Relaxed structures: Zn8SeTe7

One point defect at a time was put into Zn8SeTe7: Te vacancy (site 2 of 7); Te vacancy (site 4 of 7); H interstitial. The perfect cell has 48 atoms. Its lattice was held, and the atoms relaxed.

Zn8SeTe7 (P3m1), relaxed in r2SCAN:
{"group": "P3m1", "cell": {"a": 4.277, "c": 28.129}, "sites": [["Se", "1b", "1/3", "2/3", 0.656], ["Te", "1b", "1/3", "2/3", 0.1565], ["Te", "1b", "1/3", "2/3", 0.41], ["Te", "1b", "1/3", "2/3", 0.9031], ["Te", "1c", "2/3", "1/3", 0.0298], ["Te", "1c", "2/3", "1/3", 0.2833], ["Te", "1c", "2/3", "1/3", 0.5366], ["Te", "1c", "2/3", "1/3", 0.7764], ["Zn", "1b", "1/3", "2/3", 0.2507], ["Zn", "1b", "1/3", "2/3", 0.5041], ["Zn", "1b", "1/3", "2/3", 0.7435], ["Zn", "1b", "1/3", "2/3", 0.9972], ["Zn", "1c", "2/3", "1/3", 0.1239], ["Zn", "1c", "2/3", "1/3", 0.3774], ["Zn", "1c", "2/3", "1/3", 0.6311], ["Zn", "1c", "2/3", "1/3", 0.8705]]}

Zn8SeTe7 (P3m1), relaxed in PBEsol:
{"group": "P3m1", "cell": {"a": 4.244, "c": 27.904}, "sites": [["Se", "1c", "2/3", "1/3", 0.3442], ["Te", "1b", "1/3", "2/3", 0.2236], ["Te", "1b", "1/3", "2/3", 0.4634], ["Te", "1b", "1/3", "2/3", 0.7167], ["Te", "1b", "1/3", "2/3", 0.9702], ["Te", "1c", "2/3", "1/3", 0.0969], ["Te", "1c", "2/3", "1/3", 0.59], ["Te", "1c", "2/3", "1/3", 0.8435], ["Zn", "1b", "1/3", "2/3", 0.1295], ["Zn", "1b", "1/3", "2/3", 0.3689], ["Zn", "1b", "1/3", "2/3", 0.6226], ["Zn", "1b", "1/3", "2/3", 0.8761], ["Zn", "1c", "2/3", "1/3", 0.0028], ["Zn", "1c", "2/3", "1/3", 0.2564], ["Zn", "1c", "2/3", "1/3", 0.4959], ["Zn", "1c", "2/3", "1/3", 0.7493]]}

A neutral Te vacancy (site 2 of 7) in Zn8SeTe7 (P3m1), 48-atom cell, relaxed in r2SCAN:
47
Lattice="0 7.4081 0 -6.4156 -3.704 0 0 0 28.1294" pbc="T T T"
Zn -1.997 6.252 0.068
Zn -6.236 -1.179 0.175
Zn -4.136 2.593 0.175
Te -1.964 6.272 2.704
Te -6.126 -1.2 2.843
Te -4.1 2.698 2.843
Zn -6.219 1.309 3.548
Zn -1.974 1.363 3.548
Zn -3.965 5.116 4.125
Te -2.173 1.114 6.208
Te -0.119 4.964 6.208
Zn -2.854 5.758 6.253
Zn -4.329 1.93 7.355
Zn -0.491 2.69 7.355
Se -2.297 6.079 9.405
Se -4.396 2.392 9.691
Se -0.125 2.401 9.691
Zn -2.275 1.024 10.327
Zn -4.275 4.937 10.331
Zn -0.248 4.922 10.327
Te -2.226 1.163 12.989
Te -4.361 4.887 12.988
Te -0.103 4.895 12.989
Zn -4.361 2.414 13.906
Zn -0.088 2.42 13.906
Zn -2.227 6.119 13.946
Te -0.028 2.45 16.565
Te -4.306 2.451 16.565
Te -2.169 6.153 16.591
Zn -2.163 1.222 17.504
Zn -4.306 4.919 17.512
Zn -0.021 4.919 17.504
Te -6.386 1.249 20.158
Te -2.109 1.249 20.158
Te -4.248 4.953 20.167
Zn -6.385 -1.216 21.091
Zn -4.243 2.482 21.091
Zn -2.1 6.193 21.1
Te -6.333 -1.182 23.743
Te -4.188 2.51 23.743
Te -2.039 6.228 23.758
Zn -4.187 4.988 24.645
Zn -6.314 1.281 24.699
Zn -2.045 1.296 24.699
Te -4.135 5.018 27.291
Te -6.251 1.3 27.359
Te -1.997 1.34 27.359

A neutral Te vacancy (site 2 of 7) in Zn8SeTe7 (P3m1), 48-atom cell, relaxed in PBEsol:
47
Lattice="0 7.3514 0 -6.3665 -3.6757 0 0 0 27.9043" pbc="T T T"
Zn -1.989 6.2 0.099
Zn -6.175 -1.172 0.208
Zn -4.1 2.586 0.208
Te -1.963 6.215 2.719
Te -6.033 -1.198 2.858
Te -4.052 2.721 2.858
Zn -6.154 1.311 3.507
Zn -1.94 1.362 3.507
Zn -3.898 5.098 4.24
Te -2.129 1.091 6.144
Te -0.117 4.958 6.144
Zn -2.821 5.72 6.417
Zn -4.271 1.961 7.246
Zn -0.435 2.668 7.246
Se -2.313 6.013 9.241
Se -4.38 2.372 9.592
Se -0.133 2.368 9.592
Zn -2.276 1.022 10.187
Zn -4.271 4.883 10.22
Zn -0.25 4.865 10.187
Te -2.22 1.141 12.841
Te -0.12 4.855 12.841
Te -4.334 4.846 12.86
Zn -4.339 2.384 13.762
Zn -0.102 2.398 13.762
Zn -2.219 6.067 13.821
Te -4.28 2.426 16.407
Te -0.037 2.427 16.407
Te -2.16 6.102 16.445
Zn -2.154 1.211 17.353
Zn -4.284 4.875 17.361
Zn -0.026 4.876 17.353
Te -6.342 1.236 19.989
Te -2.098 1.237 19.989
Te -4.221 4.912 20.001
Zn -6.342 -1.209 20.927
Zn -4.215 2.459 20.927
Zn -2.087 6.143 20.934
Te -6.289 -1.171 23.562
Te -4.156 2.486 23.562
Te -2.02 6.182 23.575
Zn -4.156 4.949 24.449
Zn -6.266 1.271 24.529
Zn -2.03 1.285 24.529
Te -4.102 4.98 27.074
Te -6.199 1.292 27.173
Te -1.978 1.333 27.173

A neutral Te vacancy (site 4 of 7) in Zn8SeTe7 (P3m1), 48-atom cell, relaxed in r2SCAN:
47
Lattice="0 7.4081 0 -6.4156 -3.704 0 0 0 28.1294" pbc="T T T"
Zn -6.383 -1.254 0.047
Zn -4.25 2.46 0.061
Zn -2.117 6.155 0.061
Te -2.155 -1.226 2.732
Te -4.293 2.48 2.732
Te -0.014 2.478 2.73
Zn -4.295 -2.459 3.68
Zn -2.16 1.245 3.679
Zn -0.019 4.952 3.679
Te -4.331 -2.438 6.351
Te -2.211 1.265 6.356
Te -0.063 4.986 6.356
Zn -2.21 -1.198 7.33
Zn -4.344 2.513 7.33
Zn -0.065 2.507 7.262
Se -0.096 2.525 9.74
Se -2.245 -1.182 9.821
Se -4.376 2.536 9.821
Zn -2.204 1.312 10.508
Zn -0.1 4.957 10.508
Zn -4.423 -2.385 10.57
Te -2.236 1.347 13.185
Te -0.146 4.967 13.185
Te -4.558 -2.307 13.273
Zn -2.308 -1.174 14.002
Zn -4.415 2.586 14.002
Zn -0.295 2.64 14.532
Te -2.016 -1.145 16.609
Te -4.294 2.318 16.609
Zn -1.666 1.839 17.123
Zn -0.287 4.228 17.123
Zn -3.818 4.674 17.61
Te -6.318 1.098 19.889
Te -1.971 1.219 19.889
Te -4.209 4.899 20.153
Zn -4.157 2.342 20.875
Zn -1.968 6.133 20.875
Zn -6.406 -1.24 21.056
Te -4.204 2.404 23.578
Te -2.045 6.143 23.578
Te -6.348 -1.274 23.686
Zn -4.177 4.881 24.53
Zn -6.344 1.216 24.578
Zn -2.087 1.183 24.578
Te -6.385 1.223 27.247
Te -2.113 1.214 27.247
Te -4.239 4.917 27.218

A neutral Te vacancy (site 4 of 7) in Zn8SeTe7 (P3m1), 48-atom cell, relaxed in PBEsol:
47
Lattice="0 7.3514 0 -6.3665 -3.6757 0 0 0 27.9043" pbc="T T T"
Zn -6.336 -1.243 0.041
Zn -4.222 2.445 0.057
Zn -2.106 6.109 0.057
Te -2.141 -1.216 2.708
Te -4.262 2.462 2.708
Te -0.016 2.46 2.706
Zn -4.263 -2.44 3.656
Zn -2.145 1.236 3.655
Zn -0.021 4.916 3.655
Te -4.294 -2.422 6.306
Te -2.196 1.253 6.311
Te -0.061 4.951 6.311
Zn -0.062 2.486 7.206
Zn -2.191 -1.19 7.291
Zn -4.309 2.493 7.291
Se -0.092 2.504 9.667
Se -2.226 -1.175 9.769
Se -4.34 2.515 9.769
Zn -2.178 1.304 10.444
Zn -0.096 4.91 10.444
Zn -4.392 -2.365 10.514
Te -2.204 1.359 13.106
Te -0.157 4.905 13.106
Te -4.562 -2.267 13.198
Zn -2.304 -1.156 13.871
Zn -4.395 2.574 13.871
Zn -0.318 2.634 14.566
Te -1.984 -1.125 16.467
Te -4.262 2.281 16.467
Zn -1.65 1.776 16.946
Zn -0.24 4.217 16.946
Zn -3.778 4.632 17.462
Te -6.263 1.081 19.689
Te -1.946 1.208 19.689
Te -4.177 4.862 19.991
Zn -4.12 2.316 20.679
Zn -1.944 6.086 20.679
Zn -6.359 -1.23 20.878
Te -4.174 2.383 23.364
Te -2.028 6.099 23.364
Te -6.303 -1.262 23.488
Zn -4.143 4.843 24.313
Zn -6.298 1.211 24.372
Zn -2.076 1.173 24.372
Te -6.341 1.217 27.021
Te -2.102 1.207 27.021
Te -4.21 4.881 26.984

A neutral H interstitial in Zn8SeTe7 (P3m1), 48-atom cell, spin-polarized, relaxed in r2SCAN:
49
Lattice="0 7.4081 0 -6.4156 -3.704 0 0 0 28.1294" pbc="T T T"
Zn -6.389 -1.229 0.077
Zn -4.252 2.479 0.073
Zn -2.117 6.179 0.07
Te -6.387 -1.233 2.713
Te -4.253 2.481 2.708
Te -2.122 6.175 2.705
Zn -6.395 1.243 3.627
Zn -2.118 1.236 3.63
Zn -4.253 4.942 3.668
Te -6.389 1.253 6.249
Te -2.112 1.238 6.253
Te -4.23 4.954 6.297
Zn -6.39 -1.22 7.18
Zn -4.248 2.474 7.211
Zn -2.078 6.201 7.272
Se -4.216 2.339 9.641
Se -0.064 2.573 9.611
Se -2.117 6.163 9.674
Zn -0.002 5.059 10.333
Zn -1.97 1.124 10.356
Zn -5.086 4.463 10.619
H -0.029 0.042 11.245
Te -6.367 1.235 13.025
Te -2.111 1.277 13.035
Te -4.23 -2.439 13.074
Zn -2.052 6.22 13.914
Zn -6.38 -1.226 13.965
Zn -4.26 2.499 13.959
Te -6.4 -1.226 16.618
Te -4.258 2.471 16.614
Te -2.119 6.179 16.584
Zn -6.403 1.245 17.518
Zn -2.12 1.232 17.517
Zn -4.255 4.945 17.51
Te -6.396 1.243 20.167
Te -2.117 1.239 20.167
Te -4.253 4.946 20.162
Zn -6.393 -1.229 21.074
Zn -4.255 2.477 21.076
Zn -2.117 6.18 21.083
Te -6.392 -1.228 23.721
Te -4.254 2.476 23.722
Te -2.115 6.18 23.727
Zn -6.391 1.241 24.641
Zn -2.114 1.243 24.641
Zn -4.255 4.945 24.637
Te -6.391 1.241 27.283
Te -2.113 1.242 27.283
Te -4.254 4.945 27.277

A neutral H interstitial in Zn8SeTe7 (P3m1), 48-atom cell, spin-polarized, relaxed in PBEsol:
49
Lattice="0 7.3514 0 -6.3665 -3.6757 0 0 0 27.9043" pbc="T T T"
Zn -6.342 -1.221 0.077
Zn -4.221 2.459 0.073
Zn -2.102 6.131 0.067
Te -6.342 -1.225 2.692
Te -4.224 2.459 2.688
Te -2.11 6.126 2.681
Zn -6.35 1.233 3.6
Zn -2.103 1.224 3.602
Zn -4.224 4.903 3.639
Te -6.348 1.241 6.202
Te -2.099 1.221 6.205
Te -4.2 4.915 6.246
Zn -6.345 -1.215 7.128
Zn -4.22 2.452 7.152
Zn -2.069 6.148 7.227
Se -0.071 2.557 9.542
Se -4.181 2.312 9.566
Se -2.138 6.097 9.617
Zn -0.009 5.038 10.245
Zn -1.955 1.107 10.264
Zn -5.089 4.403 10.545
H -0.069 0.001 11.196
Te -6.302 1.238 12.915
Te -2.077 1.277 12.923
Te -4.181 -2.411 12.958
Zn -6.313 -1.207 13.847
Zn -4.208 2.49 13.843
Zn -2.024 6.181 13.798
Te -2.096 6.136 16.445
Te -6.343 -1.211 16.48
Te -4.217 2.456 16.477
Zn -6.347 1.241 17.375
Zn -2.096 1.227 17.375
Zn -4.215 4.912 17.366
Te -6.342 1.238 20.003
Te -2.095 1.232 20.002
Te -4.214 4.912 19.997
Zn -6.338 -1.215 20.904
Zn -4.217 2.462 20.905
Zn -2.096 6.136 20.914
Te -6.342 -1.216 23.529
Te -4.219 2.459 23.53
Te -2.096 6.135 23.536
Zn -6.34 1.233 24.443
Zn -2.096 1.236 24.442
Zn -4.221 4.909 24.438
Te -6.343 1.23 27.064
Te -2.099 1.233 27.063
Te -4.224 4.907 27.058
